Trigonal Mg3SnZn3O7 from first principles

Mg3SnZn3O7 was derived from Mg3CdZn3O7 (R3m; itself made from ZnO by substitution) by replacing Cd by Sn.

The geometry is from r2SCAN (VASP, 520 eV cutoff) under symmetry constraints. Values from the machine-learned potential SevenNet-0 follow a separate relaxation.

Computing times, on virtual CPUs of a shared Intel Xeon server
Method | k-points | One run
r2SCAN (VASP) | 8×8×8 | 4.4 min on 16 CPUs
SevenNet-0 | n/a | under 1 s on 1 CPU
One run is the wall time to compute the 14-atom cell from scratch, at fixed geometry with those k-points, plus any analysis of its bands, orbitals and charges, which differs between methods.

A machine-learned potential finds that this structure, once disturbed, distorts and gains at least 8 meV per atom.

data_Mg3SnZn3O7
_symmetry_space_group_name_H-M 'R3m'
_symmetry_Int_Tables_number 160
_cell_length_a 3.234
_cell_length_b 3.234
_cell_length_c 58.175
_cell_angle_alpha 90
_cell_angle_beta 90
_cell_angle_gamma 120
loop_
_atom_site_label
_atom_site_fract_x
_atom_site_fract_y
_atom_site_fract_z
O1 0 0 0.6792
O2 0 0 0.3907
O3 0 0 0.1024
O4 0 0 0.8136
O5 0 0 0.5437
O6 0 0 0.2553
O7 0 0 0.9671
Mg1 0 0 0.7132
Mg2 0 0 0.4248
Mg3 0 0 0.1365
Zn1 0 0 0.0012
Zn2 0 0 0.5778
Zn3 0 0 0.2895
Sn1 0 0 0.855

Mg has 4 O at 1.96 to 1.99 Å; Zn has 4 O at 1.97 to 1.99 Å; Sn has 4 O at 2.27 to 2.41 Å.

Formation energy (eV/atom): r2SCAN gives −2.048, SevenNet-0 gives −1.876
Volume per atom (Å³): r2SCAN gives 12.55, SevenNet-0 gives 13.13

It has no band gap in r2SCAN.

At 0 K, SevenNet-0 finds it unstable against strain.